Relaxed structures from a DFT study of Y on Zr's site in ZrO2 (P21/c)

They can include metastable forms and reference structures, such as a clean host or a free molecule. Learned potentials proposed many of the starting structures, and made any amorphous part.

A periodic cell (O48YZr23, charge -1), relaxed in r2SCAN:
72
Lattice="6.0144 -5.2253 -5.2696 6.0144 5.2253 -5.2696 3.4302 0 10.5104" pbc="T T T"
O 8.513 0.86 -7.082
Zr 10.27 -0.207 -6.809
Zr 7.355 -2.83 -6.37
Zr 7.337 2.395 -6.375
O 9.091 -1.721 -6.118
O 10.932 1.253 -5.371
O 6.26 -1.263 -5.156
O 11.421 -1.267 -5.159
O 6.198 3.885 -5.231
O 8.123 -3.395 -4.493
O 8.094 1.75 -4.455
Zr 9.826 -2.384 -4.187
Zr 9.854 2.826 -4.164
Zr 6.917 0.22 -3.749
Zr 12.066 0.218 -3.747
O 8.664 -0.844 -3.463
O 5.336 1.32 -2.765
O 10.491 1.346 -2.75
O 5.276 -3.833 -2.697
O 5.845 -1.336 -2.526
O 10.974 -1.336 -2.526
O 5.762 3.819 -2.5
O 2.52 0.866 -1.821
O 7.669 0.878 -1.824
O 12.814 0.865 -1.828
O 7.707 -4.33 -1.734
Zr 14.555 -0.222 -1.555
Zr 4.254 -0.229 -1.539
Zr 9.4 -0.215 -1.538
Zr 6.487 -2.844 -1.11
Zr 6.474 2.385 -1.112
O 3.062 -1.741 -0.819
O 8.219 -1.728 -0.823
O 8.214 3.477 -0.825
O 4.911 1.263 -0.13
O 10.06 1.271 -0.127
O 5.397 -1.268 0.103
O 10.546 -1.265 0.1
O 7.222 -3.457 0.843
O 7.235 1.741 0.815
O 12.384 1.752 0.805
Zr 8.972 -2.391 1.09
Zr 8.968 2.831 1.084
Y 0.898 0.185 1.519
Zr 6.052 0.215 1.522
Zr 11.208 0.223 1.508
O 7.798 -0.859 1.797
O 12.942 -0.856 1.764
O 7.788 4.357 1.793
O 2.744 -0.906 1.853
O 9.64 -3.887 2.48
O 9.624 1.35 2.497
O 4.49 1.351 2.503
O 10.114 -1.343 2.724
O 10.123 3.88 2.706
O 5.037 -1.35 2.752
O 6.812 0.877 3.437
Zr 3.394 -0.226 3.731
Zr 8.54 -0.223 3.719
Zr 5.614 2.395 4.14
Zr 5.633 -2.832 4.151
O 7.355 -1.732 4.432
O 7.316 3.496 4.418
O 9.156 -3.919 5.067
O 4.057 1.274 5.144
O 9.195 1.251 5.125
O 4.531 -1.269 5.364
O 6.376 1.733 6.061
Zr 8.098 2.824 6.336
Zr 8.126 -2.402 6.352
Zr 5.194 0.214 6.774
O 6.93 -0.881 7.059

A periodic cell (O48YZr23, charge +1), relaxed in r2SCAN:
72
Lattice="6.0144 -5.2253 -5.2696 6.0144 5.2253 -5.2696 3.4302 0 10.5104" pbc="T T T"
O 8.478 0.8 -7.059
Zr 10.199 -0.26 -6.76
Zr 7.328 2.383 -6.395
O 9.003 -1.867 -5.937
O 10.911 1.26 -5.383
O 6.16 3.836 -5.26
O 6.303 -1.301 -5.168
O 11.394 -1.265 -5.147
O 8.062 1.785 -4.462
Zr 9.824 2.808 -4.185
Zr 9.91 -2.35 -4.075
Zr 6.925 0.225 -3.762
Zr 12.086 0.234 -3.78
O 8.724 -0.758 -3.498
O 8.019 -3.317 -3.434
O 5.322 1.316 -2.752
O 10.537 1.357 -2.766
O 5.282 -3.881 -2.664
O 5.813 -1.306 -2.55
O 10.988 -1.332 -2.526
O 5.735 3.823 -2.484
O 7.956 -4 -2.094
O 7.688 0.941 -1.865
O 12.908 0.955 -1.934
O 2.456 0.859 -1.745
Zr 9.391 -0.179 -1.552
Zr 14.556 -0.243 -1.582
Zr 4.209 -0.206 -1.538
Zr 6.399 -2.763 -1.147
Zr 6.465 2.38 -1.118
O 3.058 -1.765 -0.842
O 8.149 -1.641 -0.838
O 8.158 3.621 -0.832
O 10.092 1.287 -0.154
O 4.881 1.275 -0.102
O 5.391 -1.282 0.078
O 10.515 -1.275 0.08
O 7.32 -3.638 0.572
O 7.273 1.702 0.748
O 12.464 1.663 0.766
Zr 8.943 -2.403 0.997
Zr 8.969 2.835 1.059
Y 0.82 0.048 1.493
Zr 6.086 0.212 1.491
Zr 11.21 0.213 1.486
O 7.744 -0.959 1.815
O 2.765 -0.864 1.818
O 7.749 4.283 1.835
O 12.875 -0.959 1.87
O 9.62 -3.883 2.418
O 4.561 1.343 2.502
O 9.634 1.339 2.462
O 5.048 -1.347 2.749
O 10.081 -1.344 2.669
O 10.109 3.879 2.689
O 6.86 0.912 3.395
Zr 3.516 -0.272 3.69
Zr 8.525 -0.219 3.709
Zr 10.687 -2.769 3.994
Zr 5.676 -2.85 4.144
Zr 5.637 2.392 4.146
O 7.371 -1.716 4.478
O 7.262 3.572 4.481
O 9.312 -3.921 5.075
O 4.073 1.244 5.095
O 9.184 1.224 5.123
O 4.551 -1.294 5.35
O 6.373 1.695 6.054
Zr 8.068 2.787 6.344
Zr 8.143 -2.402 6.363
Zr 5.183 0.188 6.765
O 6.905 -0.902 7.075

A periodic cell (O96YZr47, charge -1), relaxed in r2SCAN:
144
Lattice="-4.2916 10.4506 -5.2504 -4.2916 -10.4506 -5.2504 -6.8758 0 10.5295" pbc="T T T"
Y -7.685 0.185 -8.984
O -8.843 -1.409 -7.731
O -6.929 -4.358 -7.061
O -6.894 0.889 -6.964
Zr -10.349 -0.217 -6.764
Zr -8.12 -2.843 -6.349
Zr -8.113 2.378 -6.344
O -6.383 -1.755 -6.063
O -6.38 3.497 -6.057
O -4.58 -9.143 -5.426
O -4.53 -3.953 -5.369
O -4.514 1.273 -5.355
O -4.537 6.469 -5.368
O -9.692 1.255 -5.328
O -9.203 -1.272 -5.115
O -7.363 -3.489 -4.421
O -7.377 1.762 -4.389
O -7.375 6.959 -4.433
Zr -5.63 -2.396 -4.151
Zr -5.641 8.041 -4.156
Zr -5.615 -7.633 -4.145
Zr -10.776 -2.395 -4.136
Zr -5.627 2.827 -4.148
Zr -8.538 -5.013 -3.718
Zr -3.385 -5.004 -3.73
Zr -8.546 0.219 -3.709
Zr -3.388 0.22 -3.728
Zr -8.544 5.437 -3.722
Zr -3.385 5.436 -3.735
O -6.806 -6.1 -3.439
O -11.955 -0.872 -3.428
O -6.812 -0.871 -3.439
O -6.809 4.356 -3.438
O -5.042 -9.064 -2.674
O -10.113 -3.885 -2.729
O -4.969 -3.882 -2.742
O -10.121 1.344 -2.716
O -4.971 1.338 -2.737
O -4.966 6.535 -2.748
O -4.463 -6.557 -2.514
O -9.634 -1.35 -2.493
O -4.49 -1.346 -2.515
O -9.626 3.875 -2.502
O -4.481 3.87 -2.511
O -7.789 -4.365 -1.796
O -2.638 -4.352 -1.807
O -12.94 0.862 -1.788
O -7.795 0.859 -1.783
O -2.65 0.866 -1.81
O -7.79 6.088 -1.797
Zr -6.05 -5.456 -1.523
Zr -11.209 -0.226 -1.501
Zr -6.058 -0.222 -1.518
Zr -6.053 4.999 -1.522
Zr -8.969 -2.839 -1.091
Zr -3.832 -2.835 -1.106
Zr -8.973 2.39 -1.085
Zr -3.817 2.391 -1.098
Zr -8.967 7.617 -1.088
O -7.236 -6.977 -0.812
O -7.237 -1.751 -0.815
O -12.393 -1.742 -0.793
O -2.135 -1.731 -0.826
O -7.236 3.475 -0.812
O -2.1 3.496 -0.819
O -7.245 8.702 -0.801
O -10.531 -3.974 -0.106
O -5.404 -3.965 -0.111
O -10.54 1.261 -0.096
O -5.398 1.264 -0.11
O -10.542 6.496 -0.097
O -5.398 6.486 -0.109
O -10.057 -6.5 0.131
O -4.916 -6.494 0.122
O -10.053 -1.274 0.131
O -4.92 -1.27 0.119
O -10.044 3.966 0.124
O -4.914 3.956 0.121
O -8.217 -8.706 0.834
O -13.374 -3.488 0.842
O -8.218 -3.482 0.833
O -8.218 1.742 0.836
O -3.08 1.749 0.826
O -13.349 1.838 0.803
O -8.217 6.965 0.835
Zr -6.481 -7.623 1.114
Zr -11.617 -2.403 1.133
Zr -6.486 -2.396 1.11
Zr -11.641 2.838 1.108
Zr -6.485 2.828 1.109
Zr -9.396 -5.011 1.54
Zr -9.401 0.215 1.547
Zr -4.25 0.216 1.528
Zr -9.402 5.444 1.546
O -7.656 -6.086 1.807
O -7.655 -0.866 1.814
O -2.523 -0.866 1.801
O -12.804 4.387 1.823
O -7.664 4.354 1.817
O -12.71 -0.904 1.87
O -10.969 -3.89 2.537
O -5.817 -3.879 2.517
O -10.96 1.348 2.537
O -5.827 1.345 2.518
O -10.973 6.576 2.533
O -5.339 -1.352 2.749
O -5.339 3.876 2.75
O -10.485 9.107 2.741
O -10.494 -6.564 2.756
O -10.42 -1.356 2.778
O -10.487 3.888 2.769
O -8.637 -4.351 3.456
O -3.521 0.85 3.462
O -8.637 0.873 3.465
O -8.644 6.089 3.465
Zr -6.902 -5.438 3.736
Zr -6.909 -0.221 3.738
Zr -6.914 5.001 3.741
Zr -12.072 -5.447 3.755
Zr -12.062 -0.227 3.757
Zr -12.071 5.002 3.752
Zr -9.824 -8.051 4.176
Zr -9.821 -2.834 4.173
Zr -9.829 2.393 4.172
Zr -4.678 2.388 4.159
Zr -9.841 7.62 4.173
O -8.075 -6.947 4.416
O -8.092 3.479 4.45
O -8.083 -1.745 4.451
O -6.25 1.265 5.146
O -10.99 9.108 5.319
O -10.928 -6.479 5.387
O -10.924 -1.274 5.396
O -5.762 -1.267 5.374
O -10.919 3.945 5.392
O -9.075 -3.475 6.096
O -9.071 1.738 6.094
Zr -7.338 -2.39 6.37
Zr -7.34 2.827 6.372
Zr -5.107 0.218 6.788
O -8.529 -0.87 7.072
O -8.526 4.348 7.081
O -6.675 1.339 7.763
Zr -7.781 -0.222 8.998

A periodic cell (O96YZr47, charge +1), relaxed in r2SCAN:
144
Lattice="-4.2916 10.4506 -5.2504 -4.2916 -10.4506 -5.2504 -6.8758 0 10.5295" pbc="T T T"
Y -7.743 0.049 -9.003
O -8.84 -1.404 -7.725
O -6.637 1.203 -7.297
O -6.922 -4.324 -7.069
Zr -10.374 -0.213 -6.749
Zr -8.13 -2.836 -6.343
Zr -8.176 2.474 -6.347
O -6.429 -1.611 -6.069
O -6.428 3.566 -6.04
O -4.534 -3.956 -5.371
O -4.503 1.241 -5.373
O -4.542 6.461 -5.363
O -9.698 1.281 -5.321
O -9.216 -1.263 -5.115
O -7.282 1.608 -4.604
O -7.34 -3.489 -4.454
O -7.381 6.927 -4.439
Zr -5.631 -2.377 -4.153
Zr -5.627 2.82 -4.175
Zr -5.678 8.014 -4.156
Zr -5.6 -7.625 -4.133
Zr -10.784 -2.38 -4.126
Zr -8.539 -5.004 -3.73
Zr -3.373 -4.989 -3.728
Zr -8.544 0.215 -3.721
Zr -3.386 0.219 -3.724
Zr -8.558 5.426 -3.696
Zr -3.4 5.437 -3.74
O -6.813 -6.112 -3.439
O -6.834 -0.904 -3.407
O -11.963 -0.848 -3.403
O -6.855 4.275 -3.407
O -10.112 -3.876 -2.736
O -4.976 -3.858 -2.744
O -10.121 1.338 -2.701
O -4.957 1.344 -2.747
O -4.978 6.536 -2.744
O -4.987 -9.075 -2.644
O -4.49 -6.514 -2.514
O -9.64 -1.335 -2.49
O -4.489 -1.329 -2.522
O -9.659 3.868 -2.476
O -4.478 3.877 -2.516
O -7.79 -4.338 -1.816
O -2.641 -4.329 -1.82
O -7.759 0.92 -1.843
O -2.612 0.892 -1.826
O -7.782 6.097 -1.806
O -12.995 0.863 -1.678
Zr -6.081 -5.426 -1.524
Zr -11.224 -0.208 -1.482
Zr -6.054 -0.216 -1.519
Zr -6.053 4.99 -1.521
Zr -8.969 -2.814 -1.096
Zr -3.85 -2.83 -1.11
Zr -8.968 2.388 -1.077
Zr -3.804 2.397 -1.105
Zr -8.976 7.604 -1.087
O -7.249 -6.948 -0.777
O -12.396 -1.751 -0.799
O -7.246 -1.727 -0.792
O -2.161 -1.716 -0.816
O -7.25 3.493 -0.786
O -2.064 3.492 -0.81
O -7.257 8.712 -0.788
O -12.449 3.366 -0.639
O -10.529 -3.955 -0.112
O -5.414 -3.971 -0.099
O -10.569 1.282 -0.057
O -5.371 1.275 -0.113
O -10.547 6.477 -0.088
O -5.395 6.495 -0.108
O -10.055 -6.484 0.124
O -4.913 -6.513 0.127
O -10.057 -1.265 0.129
O -4.918 -1.271 0.12
O -4.901 3.957 0.113
O -10.059 3.957 0.155
O -13.386 -3.471 0.843
O -8.21 -3.495 0.841
O -8.201 1.727 0.822
O -3.022 1.719 0.808
O -8.22 6.977 0.842
O -8.231 -8.709 0.861
Zr -6.505 -7.638 1.135
Zr -11.624 -2.416 1.11
Zr -6.473 -2.407 1.121
Zr -6.471 2.833 1.111
Zr -11.546 2.866 1.234
Zr -9.391 -5 1.528
Zr -9.357 0.203 1.538
Zr -4.24 0.218 1.522
Zr -9.379 5.462 1.554
O -12.673 -0.864 1.847
O -7.637 -0.875 1.82
O -2.515 -0.872 1.818
O -7.659 4.353 1.82
O -12.748 4.456 1.804
O -7.712 -6.156 1.9
O -13.443 1.918 1.926
O -10.958 -3.888 2.527
O -5.851 -3.918 2.546
O -5.814 1.342 2.514
O -10.956 6.586 2.543
O -10.887 1.34 2.554
O -10.521 -6.556 2.723
O -5.32 -1.368 2.748
O -5.328 3.881 2.744
O -10.488 9.117 2.743
O -10.402 -1.366 2.783
O -10.473 3.882 2.777
O -8.664 -4.421 3.5
O -8.612 0.855 3.473
O -3.509 0.873 3.46
O -8.638 6.084 3.469
Zr -11.928 -0.278 3.735
Zr -6.887 -0.226 3.742
Zr -6.898 5.015 3.731
Zr -6.943 -5.491 3.792
Zr -12.095 -5.416 3.751
Zr -12.085 5.027 3.757
Zr -9.914 -7.984 4.046
Zr -9.793 -2.858 4.184
Zr -9.8 2.378 4.185
Zr -4.682 2.399 4.163
Zr -9.839 7.613 4.167
O -8.062 -1.769 4.443
O -8.084 3.482 4.44
O -11.289 -9.137 5.128
O -6.243 1.269 5.142
O -11.023 9.07 5.294
O -10.887 -6.503 5.387
O -10.904 -1.293 5.384
O -5.757 -1.267 5.384
O -10.932 3.928 5.387
O -9.08 -3.458 6.101
O -9.067 1.735 6.087
Zr -7.357 2.842 6.339
Zr -7.331 -2.396 6.372
Zr -5.118 0.206 6.797
O -8.527 -0.877 7.085
O -8.539 4.361 7.076
O -6.694 1.355 7.739
Zr -7.788 -0.241 8.987

A periodic cell (O48YZr23, charge +1), relaxed in HSE06:
72
Lattice="6.0144 -5.2253 -5.2696 6.0144 5.2253 -5.2696 3.4302 0 10.5104" pbc="T T T"
O 8.49 0.814 -7.074
Zr 10.196 -0.258 -6.764
Zr 7.33 2.382 -6.39
O 8.993 -1.866 -5.923
O 10.917 1.265 -5.386
O 6.148 3.83 -5.256
O 6.291 -1.306 -5.164
O 11.382 -1.261 -5.141
O 8.07 1.771 -4.478
Zr 9.821 2.808 -4.189
Zr 9.91 -2.344 -4.071
Zr 6.927 0.224 -3.762
Zr 12.091 0.241 -3.78
O 8.715 -0.768 -3.478
O 8.027 -3.338 -3.416
O 5.332 1.316 -2.762
O 10.548 1.358 -2.772
O 5.29 -3.877 -2.663
O 5.801 -1.307 -2.545
O 10.976 -1.334 -2.523
O 5.722 3.82 -2.479
O 7.953 -4.001 -2.11
O 7.692 0.949 -1.878
O 12.914 0.959 -1.944
O 2.467 0.88 -1.764
Zr 9.386 -0.179 -1.555
Zr 14.551 -0.249 -1.588
Zr 4.204 -0.202 -1.543
Zr 6.399 -2.761 -1.142
Zr 6.471 2.378 -1.118
O 3.045 -1.747 -0.827
O 8.143 -1.635 -0.827
O 8.16 3.622 -0.824
O 10.102 1.286 -0.159
O 4.897 1.277 -0.111
O 5.382 -1.285 0.08
O 10.505 -1.275 0.085
O 7.316 -3.629 0.57
O 7.282 1.697 0.735
O 12.47 1.655 0.755
Zr 8.939 -2.396 0.993
Zr 8.968 2.84 1.055
Y 0.817 0.041 1.501
Zr 6.089 0.214 1.493
Zr 11.214 0.214 1.488
O 7.74 -0.959 1.822
O 2.76 -0.89 1.841
O 7.744 4.277 1.846
O 12.867 -0.968 1.882
O 9.632 -3.879 2.409
O 4.574 1.343 2.496
O 9.648 1.344 2.456
O 10.072 -1.339 2.678
O 10.1 3.883 2.692
O 5.044 -1.344 2.763
O 6.869 0.919 3.382
Zr 3.518 -0.277 3.693
Zr 8.519 -0.219 3.707
Zr 10.685 -2.763 3.985
Zr 5.683 -2.855 4.146
Zr 5.639 2.389 4.145
O 7.367 -1.71 4.489
O 7.255 3.573 4.489
O 9.333 -3.924 5.065
O 4.082 1.246 5.088
O 9.196 1.22 5.114
O 4.543 -1.293 5.354
O 6.38 1.684 6.038
Zr 8.059 2.785 6.341
Zr 8.141 -2.399 6.363
Zr 5.185 0.19 6.766
O 6.896 -0.91 7.088

A periodic cell (O48YZr23, charge -1), relaxed in HSE06:
72
Lattice="6.0144 -5.2253 -5.2696 6.0144 5.2253 -5.2696 3.4302 0 10.5104" pbc="T T T"
O 8.519 0.869 -7.094
Zr 10.267 -0.207 -6.813
Zr 7.361 -2.83 -6.366
Zr 7.34 2.395 -6.372
O 9.086 -1.71 -6.108
O 10.943 1.254 -5.376
O 11.41 -1.265 -5.151
O 6.186 3.88 -5.229
O 6.249 -1.263 -5.148
O 8.134 -3.397 -4.508
O 8.099 1.742 -4.467
Zr 9.822 -2.381 -4.192
Zr 9.848 2.827 -4.166
Zr 6.92 0.221 -3.745
Zr 12.069 0.219 -3.745
O 8.656 -0.852 -3.451
O 5.346 1.318 -2.771
O 10.501 1.347 -2.756
O 5.282 -3.831 -2.699
O 5.835 -1.335 -2.518
O 10.963 -1.335 -2.519
O 5.75 3.817 -2.493
O 2.527 0.874 -1.832
O 7.675 0.887 -1.835
O 12.821 0.873 -1.84
O 7.715 -4.322 -1.743
Zr 14.551 -0.222 -1.556
Zr 4.25 -0.231 -1.541
Zr 9.395 -0.217 -1.542
Zr 6.493 -2.847 -1.108
Zr 6.476 2.386 -1.11
O 3.054 -1.732 -0.808
O 8.212 -1.719 -0.81
O 8.207 3.483 -0.813
O 4.923 1.263 -0.136
O 10.071 1.271 -0.135
O 5.386 -1.269 0.11
O 10.535 -1.264 0.106
O 7.229 -3.465 0.832
O 7.241 1.732 0.802
O 12.39 1.744 0.792
Zr 8.969 -2.392 1.087
Zr 8.964 2.833 1.081
Y 0.901 0.184 1.518
Zr 6.056 0.215 1.526
Zr 11.212 0.224 1.511
O 7.792 -0.868 1.808
O 12.934 -0.864 1.774
O 7.781 4.349 1.807
O 2.744 -0.918 1.867
O 9.651 -3.887 2.473
O 9.634 1.35 2.49
O 4.5 1.35 2.496
O 10.103 -1.343 2.731
O 10.112 3.882 2.711
O 5.029 -1.349 2.759
O 6.82 0.886 3.425
Zr 3.389 -0.227 3.729
Zr 8.536 -0.224 3.716
Zr 5.618 2.392 4.143
Zr 5.64 -2.832 4.152
O 7.35 -1.723 4.446
O 7.307 3.503 4.431
O 9.166 -3.917 5.06
O 9.206 1.249 5.119
O 4.068 1.274 5.137
O 4.52 -1.269 5.37
O 6.384 1.725 6.049
Zr 8.094 2.824 6.334
Zr 8.122 -2.404 6.351
Zr 5.197 0.216 6.776
O 6.923 -0.889 7.072

A periodic cell (O48YZr23, net moment 1 μB), relaxed in HSE06:
72
Lattice="6.0144 -5.2253 -5.2696 6.0144 5.2253 -5.2696 3.4302 0 10.5104" pbc="T T T"
O 8.503 0.856 -7.095
Zr 10.241 -0.203 -6.81
Zr 7.335 2.389 -6.37
O 9.09 -1.722 -6.079
O 10.944 1.26 -5.378
O 6.277 -1.301 -5.153
O 11.451 -1.243 -5.157
O 6.173 3.853 -5.223
O 8.179 -3.425 -4.471
O 8.101 1.722 -4.458
Zr 9.977 -2.322 -4.176
Zr 9.841 2.825 -4.173
Zr 6.913 0.203 -3.75
Zr 12.102 0.257 -3.742
O 8.63 -0.965 -3.455
O 5.35 1.3 -2.765
O 10.503 1.343 -2.762
O 5.269 -3.838 -2.704
O 5.825 -1.34 -2.526
O 10.991 -1.315 -2.53
O 5.732 3.798 -2.488
O 7.69 0.871 -1.858
O 7.708 -4.308 -1.772
O 12.838 0.895 -1.841
O 2.502 0.876 -1.74
Zr 4.245 -0.234 -1.528
Zr 9.405 -0.221 -1.542
Zr 14.552 -0.227 -1.55
Zr 6.484 -2.84 -1.117
Zr 6.5 2.366 -1.125
O 3.057 -1.755 -0.816
O 8.209 -1.708 -0.813
O 8.215 3.482 -0.842
O 4.909 1.281 -0.125
O 10.07 1.272 -0.141
O 5.382 -1.259 0.103
O 10.537 -1.259 0.091
O 7.237 -3.451 0.816
O 7.235 1.736 0.792
O 12.389 1.751 0.791
Zr 8.967 -2.381 1.063
Zr 8.96 2.834 1.078
Zr 6.059 0.207 1.528
Zr 11.212 0.234 1.5
Y 0.838 0.11 1.551
O 2.753 -0.868 1.82
O 7.789 -0.865 1.808
O 12.932 -0.864 1.776
O 7.794 4.359 1.806
O 9.656 -3.869 2.468
O 4.516 1.376 2.499
O 9.631 1.358 2.488
O 10.102 -1.331 2.71
O 10.112 3.888 2.72
O 5.017 -1.343 2.758
O 6.818 0.885 3.432
Zr 3.386 -0.21 3.718
Zr 8.523 -0.215 3.713
Zr 10.752 -2.784 4.075
Zr 5.635 -2.822 4.151
Zr 5.623 2.393 4.155
O 7.305 3.502 4.438
O 7.355 -1.718 4.453
O 9.213 -3.921 5.07
O 9.202 1.224 5.13
O 4.062 1.273 5.132
O 4.515 -1.262 5.374
O 6.36 1.724 6.076
Zr 8.074 2.801 6.342
Zr 8.109 -2.401 6.354
Zr 5.18 0.197 6.784
O 6.915 -0.873 7.086

A periodic cell (O48YZr23, charge +1), relaxed in DD-RSH-CAM:
72
Lattice="6.0144 -5.2253 -5.2696 6.0144 5.2253 -5.2696 3.4302 0 10.5104" pbc="T T T"
O 8.512 0.844 -7.105
Zr 10.191 -0.258 -6.763
Zr 7.334 2.382 -6.391
O 8.986 -1.851 -5.908
O 10.932 1.27 -5.395
O 6.269 -1.307 -5.156
O 6.128 3.821 -5.245
O 11.368 -1.256 -5.131
O 8.091 1.737 -4.51
Zr 9.815 2.809 -4.186
Zr 9.907 -2.337 -4.066
Zr 6.931 0.225 -3.764
Zr 12.101 0.245 -3.786
O 8.05 -3.374 -3.456
O 8.698 -0.789 -3.444
O 5.349 1.315 -2.775
O 10.565 1.354 -2.785
O 5.308 -3.873 -2.668
O 5.788 -1.308 -2.535
O 10.959 -1.332 -2.511
O 5.705 3.82 -2.469
O 7.964 -3.975 -2.136
O 12.93 0.979 -1.969
O 7.705 0.972 -1.901
O 2.487 0.907 -1.794
Zr 14.542 -0.254 -1.583
Zr 4.202 -0.204 -1.543
Zr 9.378 -0.178 -1.549
Zr 6.401 -2.76 -1.139
Zr 6.478 2.377 -1.119
O 3.024 -1.713 -0.794
O 8.128 -1.616 -0.802
O 8.152 3.631 -0.796
O 10.122 1.288 -0.172
O 4.917 1.278 -0.124
O 5.367 -1.29 0.09
O 10.487 -1.277 0.098
O 7.328 -3.642 0.548
O 12.487 1.634 0.727
O 7.297 1.677 0.713
Zr 8.932 -2.393 0.997
Zr 8.963 2.841 1.06
Y 0.812 0.033 1.504
Zr 6.095 0.216 1.49
Zr 11.221 0.217 1.485
O 7.727 -0.977 1.845
O 12.85 -0.991 1.906
O 2.731 -0.93 1.883
O 7.731 4.258 1.869
O 9.65 -3.874 2.398
O 9.666 1.344 2.444
O 4.589 1.341 2.484
O 10.058 -1.335 2.694
O 10.083 3.889 2.704
O 5.026 -1.339 2.777
O 6.885 0.941 3.355
Zr 3.506 -0.276 3.699
Zr 8.51 -0.219 3.71
Zr 10.691 -2.761 3.985
Zr 5.688 -2.855 4.139
Zr 5.643 2.386 4.139
O 7.349 -1.688 4.512
O 7.237 3.591 4.512
O 9.351 -3.929 5.053
O 9.214 1.22 5.099
O 4.098 1.25 5.077
O 4.524 -1.291 5.366
O 6.398 1.656 6.007
Zr 8.047 2.782 6.343
Zr 8.135 -2.396 6.364
Zr 5.19 0.193 6.766
O 6.884 -0.93 7.112

A periodic cell (O48YZr23, charge -1), relaxed in DD-RSH-CAM:
72
Lattice="6.0144 -5.2253 -5.2696 6.0144 5.2253 -5.2696 3.4302 0 10.5104" pbc="T T T"
O 8.537 0.9 -7.125
Zr 10.261 -0.206 -6.814
Zr 7.369 -2.831 -6.368
Zr 7.344 2.393 -6.372
O 9.067 -1.674 -6.077
O 10.962 1.257 -5.39
O 6.167 3.872 -5.218
O 6.231 -1.267 -5.131
O 11.392 -1.267 -5.137
O 8.158 -3.427 -4.541
O 8.118 1.71 -4.497
Zr 9.815 -2.377 -4.191
Zr 9.842 2.827 -4.165
Zr 6.925 0.222 -3.745
Zr 12.076 0.222 -3.747
O 8.636 -0.882 -3.421
O 5.363 1.316 -2.785
O 10.52 1.343 -2.771
O 5.298 -3.831 -2.71
O 5.815 -1.329 -2.502
O 10.945 -1.332 -2.504
O 5.732 3.818 -2.48
O 2.547 0.905 -1.864
O 7.693 0.917 -1.865
O 12.839 0.902 -1.87
O 7.737 -4.291 -1.773
Zr 14.544 -0.225 -1.553
Zr 4.242 -0.232 -1.539
Zr 9.388 -0.218 -1.541
Zr 6.501 -2.85 -1.11
Zr 6.483 2.385 -1.112
O 3.034 -1.702 -0.777
O 8.194 -1.689 -0.781
O 8.188 3.513 -0.782
O 4.942 1.266 -0.15
O 10.089 1.274 -0.151
O 5.367 -1.271 0.125
O 10.517 -1.267 0.12
O 7.249 -3.494 0.802
O 7.26 1.702 0.771
O 12.409 1.714 0.761
Zr 8.963 -2.389 1.088
Zr 8.957 2.835 1.083
Y 0.908 0.184 1.516
Zr 6.064 0.216 1.526
Zr 11.218 0.226 1.509
O 7.774 -0.898 1.839
O 12.914 -0.893 1.804
O 7.762 4.319 1.837
O 2.723 -0.955 1.901
O 9.669 -3.89 2.457
O 4.518 1.348 2.481
O 9.652 1.347 2.475
O 10.085 -1.339 2.745
O 10.094 3.885 2.725
O 5.012 -1.345 2.774
O 6.839 0.914 3.395
Zr 3.383 -0.23 3.731
Zr 8.529 -0.227 3.719
Zr 5.647 -2.833 4.15
Zr 5.625 2.39 4.14
O 7.332 -1.695 4.477
O 7.287 3.532 4.46
O 9.185 -3.914 5.043
O 9.225 1.249 5.104
O 4.087 1.276 5.122
O 4.502 -1.272 5.385
O 6.403 1.694 6.018
Zr 8.086 2.827 6.334
Zr 8.116 -2.403 6.355
Zr 5.204 0.218 6.774
O 6.904 -0.918 7.103

A periodic cell (O48YZr23, net moment 1 μB), relaxed in DD-RSH-CAM:
72
Lattice="6.0144 -5.2253 -5.2696 6.0144 5.2253 -5.2696 3.4302 0 10.5104" pbc="T T T"
O 8.519 0.885 -7.125
Zr 10.23 -0.203 -6.807
Zr 7.338 2.387 -6.372
O 9.071 -1.694 -6.046
O 10.961 1.264 -5.391
O 6.152 3.841 -5.211
O 6.267 -1.31 -5.141
O 11.435 -1.241 -5.14
O 8.205 -3.472 -4.501
O 8.12 1.695 -4.491
Zr 9.977 -2.307 -4.166
Zr 9.836 2.828 -4.173
Zr 6.926 0.2 -3.753
Zr 12.111 0.266 -3.744
O 8.625 -0.981 -3.423
O 5.37 1.296 -2.78
O 10.524 1.345 -2.775
O 5.28 -3.843 -2.715
O 5.809 -1.336 -2.513
O 10.98 -1.309 -2.518
O 5.712 3.798 -2.474
O 7.708 0.899 -1.885
O 12.859 0.925 -1.869
O 7.727 -4.279 -1.804
O 2.518 0.907 -1.772
Zr 4.238 -0.234 -1.529
Zr 9.4 -0.22 -1.54
Zr 14.546 -0.232 -1.547
Zr 6.49 -2.842 -1.122
Zr 6.503 2.361 -1.125
O 3.036 -1.725 -0.789
O 8.19 -1.677 -0.787
O 8.193 3.509 -0.81
O 10.088 1.278 -0.155
O 4.919 1.289 -0.136
O 5.364 -1.258 0.115
O 10.52 -1.261 0.102
O 7.257 -3.477 0.784
O 7.252 1.708 0.764
O 12.412 1.722 0.761
Zr 8.96 -2.374 1.061
Zr 8.954 2.837 1.081
Zr 6.061 0.211 1.527
Zr 11.216 0.238 1.495
Y 0.834 0.093 1.557
O 7.769 -0.891 1.837
O 12.909 -0.895 1.806
O 7.776 4.333 1.835
O 2.728 -0.914 1.86
O 9.671 -3.866 2.451
O 4.532 1.378 2.485
O 9.647 1.356 2.473
O 10.086 -1.328 2.722
O 10.095 3.894 2.733
O 5.003 -1.335 2.774
O 6.836 0.912 3.403
Zr 3.378 -0.213 3.721
Zr 8.516 -0.216 3.716
Zr 5.642 -2.821 4.149
Zr 10.752 -2.785 4.064
Zr 5.627 2.389 4.152
O 7.341 -1.692 4.482
O 7.285 3.527 4.467
O 9.237 -3.924 5.056
O 9.221 1.221 5.115
O 4.078 1.276 5.118
O 4.498 -1.264 5.389
O 6.378 1.692 6.043
Zr 8.065 2.796 6.344
Zr 8.108 -2.4 6.357
Zr 5.185 0.198 6.783
O 6.899 -0.901 7.112
